Relaxed structures: ZrWC2

The amount of Hf in ZrWC2 was varied, by putting it in place of one Zr atom in cells of 36 and 16 atoms. In each cell the atoms and the lattice relaxed.

Hf substituting for Zr in ZrWC2 (P-6m2), 11.1% Hf, relaxed in PBEsol (VASP):
{"group": "R3m", "cell": {"a": 9.11, "c": 17.331}, "sites": [["C", "9b", 0.2211, 0.1106, 0.3127], ["C", "9b", 0.2212, 0.1106, 0.1318], ["C", "9b", 0.222, 0.111, 0.9801], ["C", "9b", 0.2221, 0.4442, 0.3133], ["C", "9b", 0.2221, 0.1111, 0.7978], ["C", "9b", 0.2222, 0.4444, 0.131], ["Hf", "3a", 0, 0, 0.2222], ["W", "3a", 0, 0, 0.0559], ["W", "3a", 0, 0, 0.3885], ["W", "3a", 0, 0, 0.7222], ["W", "18c", 0.0001, 0.3336, 0.7222], ["Zr", "3a", 0, 0, 0.5554], ["Zr", "3a", 0, 0, 0.8891], ["Zr", "18c", 0.0001, 0.3332, 0.2222]]}

Hf substituting for Zr in ZrWC2 (P-6m2), 25% Hf, relaxed in PBEsol (VASP):
{"group": "P-6m2", "cell": {"a": 6.069, "c": 5.773}, "sites": [["C", "2g", 0, 0, 0.2741], ["C", "6n", 0.0018, 0.5009, 0.2714], ["Hf", "1c", "1/3", "2/3", 0], ["W", "1d", "1/3", "2/3", 0.5], ["W", "3k", 0.3338, 0.1669, 0.5], ["Zr", "3j", 0.3334, 0.1667, 0]]}
